Monoclinic CuAgGa2Br8 from first principles

CuAgGa2Br8 was built from CuGaBr4 (I-4) by replacing 50% of the Cu by Ag in an ordered pattern.

How was it computed?
The geometry is from r2SCAN (our DFT code, 500 eV cutoff) under symmetry constraints. Values from the hybrid HSE06 (our DFT code) and PBEsol (our DFT code) follow a separate relaxation.

Computing times, on virtual CPUs of a shared AMD EPYC server
Method | k-points | One run
r2SCAN (our DFT code) | 4×4×3 | 94 s on 1 CPU
PBEsol (our DFT code) | 4×4×3 | 56 s on 1 CPU
r2SCAN+D4 (our DFT code) | 4×4×3 | 49 s on 1 CPU
r2SCANh (our DFT code) | 3×3×2 | 92 s on 2 CPUs
HSE06 (our DFT code) | 3×3×2 | 73 s on 2 CPUs
One run is the wall time to compute the 12-atom cell from scratch, at fixed geometry with those k-points, plus any analysis of its bands, orbitals and charges, which differs between methods. Semilocal runs correct the energies, forces and stresses of r2SCANh (our DFT code) and HSE06 (our DFT code) for a coarse k-mesh, and a single run's time leaves them out.

The formation energy's elemental references include the Br2 molecule. The HSE06 k-mesh is coarse, which can put its gap about 0.05 eV off.

What does the calculation predict?
Property | r2SCAN | HSE06 | PBEsol
Band gap (eV) | 2.14 | 3.48 | 1.78
Formation energy (eV/atom) | −0.917 | −0.896 | −0.792
Volume per atom (Å³) | 31.84 | 34.71 | 30.79
Mean static permittivity | 5.3 | n/a | 5.7
Bulk modulus (GPa) | n/a | 6 | 8
Harmonic-mean electron mass (m_e) | 0.440 | 0.452 | 0.386

In r2SCAN the gap is direct in this ordered cell; the valence edge is mainly Cu d and Br p; the conduction edge is mainly Ga s and Br p. PBEsol+D3(BJ) in the program GPAW disagrees on the volume per atom, giving 27.65 Å³. TM in the program VASP has no result, as its relaxation didn't settle in 14 steps. The machine-learned potential SevenNet-0 has no result, as it relaxes the crystal to another structure.

What is known of its stability?
At 0 K, r2SCAN finds no imaginary vibration at the zone centre.

Where are the atoms?
Monoclinic, C2 (No. 5), with a = 8.431 Å, b = 10.664 Å, c = 8.498 Å, β = 90.1°
Ag 2a (0, 0.0019, 0)
Cu 2b (0, 0.4953, 1/2)
Ga 4c (0.241, 0.7500, 0.259)
Br 4c (0.230, 0.6372, 0.022), 4c (0.255, 0.1171, 0.520), 4c (0.024, 0.3708, 0.742), 4c (0.014, 0.8762, 0.274)